Y4Pd4SiBi (P4/m)

This crystal was modelled from Y4Pd4AlBi (P4/m; itself made from Lu2Pd2Pb by substitution) by replacing Al by Si.

Method
VASP relaxed the cell in PBE, with PBE PAW potentials (Si, Y_sv, Pd, Bi_d), a 450 eV cutoff, Gaussian smearing of 0.1 eV. That geometry also served for LAK (VASP). A copy was also relaxed with the machine-learned potential PET-OMAD-S.

Computing times, on virtual CPUs of a shared server
Method | k-points | One run
PBE (VASP) | 4×4×8 | 4.2 min on 1 CPU
LAK (VASP) | 4×4×8 | 2.5 min on 8 CPUs
PET-OMAD-S | n/a | under 1 s on 1 CPU
One run is the wall time to compute the 10-atom cell from scratch, at fixed geometry with those k-points, plus any analysis of its bands, orbitals and charges, which differs between methods.

The density of states is a broadened average over interpolated bands, and can be 20% or more from the value at the Fermi level itself.

Structure
The crystal is tetragonal (P4/m). Its primitive cell in extended XYZ format, in Å:
10
Lattice="7.5194 0 0 0 0 -7.5194 0 3.8881 0" pbc="T T T"
Si 3.76 0 -3.76
Y 1.436 1.944 -4.989
Y 2.531 1.944 -1.436
Y 4.989 1.944 -6.084
Y 6.084 1.944 -2.531
Pd 2.878 0 -6.466
Pd 1.053 0 -2.878
Pd 6.466 0 -4.642
Pd 4.642 0 -1.053
Bi 0 0 0

Properties
Property | PBE | PET-OMAD-S | LAK
Formation energy (eV/atom) | −0.830 | −0.871 | n/a
Volume per atom (Å³) | 21.98 | 20.99 | n/a
Bulk modulus (GPa) | n/a | 91 | n/a
Density of states at E_F (states/eV per atom) | 0.60 | n/a | 0.53

It has no band gap in PBE.

Stability
At 0 K, PET-OMAD-S finds no imaginary vibration in a supercell of 20 atoms.